Relaxed structures: NiPtAs4

In NiPtAs4, one As atom in 16 (next to 1 As, 2 Ni and 1 Pt) was replaced by P, Ge or Sn. All runs used one cell of 24 atoms, in which the atoms and the lattice relaxed.

P substituting for As (next to 1 As, 2 Ni and 1 Pt) in NiPtAs4 (P21/c), 1 in 16, relaxed in PBEsol:
24
Lattice="-0.0228 5.8405 5.8452 0.0013 -5.8223 5.827 5.8537 -5.8435 -0.0198" pbc="T T T"
Pt 2.922 -2.917 -0.005
As 0.736 -0.664 2.166
As 2.259 -3.675 2.257
Ni 2.929 -5.834 2.907
Pt 5.839 -2.926 2.903
As 5.124 -5.201 3.63
As 3.594 -2.156 3.572
As 2.188 -5.176 5.075
As 2.185 0.656 5.092
As 0.658 -2.152 5.176
As 0.643 3.681 5.181
Pt 2.914 -2.911 5.829
Ni -0.01 0.009 5.835
As 5.177 -9.506 6.464
As 5.167 -3.682 6.477
As 3.657 -6.47 6.561
As 3.641 -0.642 6.571
As 2.244 -3.663 8.089
As 0.675 -0.601 8.056
Ni 2.975 -5.805 8.755
Pt 5.819 -2.967 8.754
As 3.573 -2.159 9.406
P 5.118 -5.174 9.462
Ni 5.813 -5.811 11.594

Ge substituting for As (next to 1 As, 2 Ni and 1 Pt) in NiPtAs4 (P21/c), 1 in 16, relaxed in PBEsol:
24
Lattice="0.0057 5.8434 5.8501 0.0015 -5.8513 5.858 5.8563 -5.8453 0.0075" pbc="T T T"
Pt 2.925 -2.917 0.007
Ni 0.003 -0.003 0.022
As 0.742 -0.645 2.182
As 2.256 -3.677 2.277
Pt 5.854 -8.763 2.937
Ni 2.909 -0.007 2.929
As 3.606 -2.156 3.592
As 5.126 -5.201 3.675
As 2.186 -5.203 5.113
As 2.213 0.65 5.105
As 0.671 -2.172 5.193
As 0.663 3.688 5.195
Ni 0.008 -0.007 5.847
Pt 2.935 -2.931 5.854
As 5.191 -9.54 6.511
As 5.197 -3.69 6.527
As 3.658 -6.491 6.613
As 3.671 -0.654 6.591
As 0.741 -0.656 8.038
As 2.271 -3.693 8.121
Pt 0.008 -2.935 8.778
Ni 2.941 -0.008 8.778
As 3.604 -2.179 9.445
Ge 5.118 -5.195 9.543

Sn substituting for As (next to 1 As, 2 Ni and 1 Pt) in NiPtAs4 (P21/c), 1 in 16, relaxed in PBEsol:
24
Lattice="0.0455 5.8541 5.8749 -0.0007 -5.8812 5.902 5.8727 -5.8445 0.036" pbc="T T T"
Ni 0.03 -0.019 0.1
As 0.734 -0.617 2.219
As 2.264 -3.677 2.29
Pt 0.014 -2.871 2.928
Ni 2.858 -0.026 2.937
Ni 2.948 -5.859 2.963
As 3.618 -2.172 3.625
As 5.131 -5.184 3.741
As 2.231 0.647 5.145
As 2.207 -5.225 5.173
As 0.688 -2.192 5.222
As 0.708 3.69 5.224
Pt 2.939 -8.803 5.916
Pt 2.963 -2.942 5.901
Ni 0.024 -0.015 5.878
As 5.218 -9.555 6.597
As 5.241 -3.678 6.586
As 3.716 -0.659 6.637
As 3.674 -6.521 6.672
As 0.853 -0.723 8.009
As 2.301 -3.706 8.178
Pt 0.028 -2.954 8.838
As 3.652 -2.183 9.511
Sn 5.135 -5.233 9.643
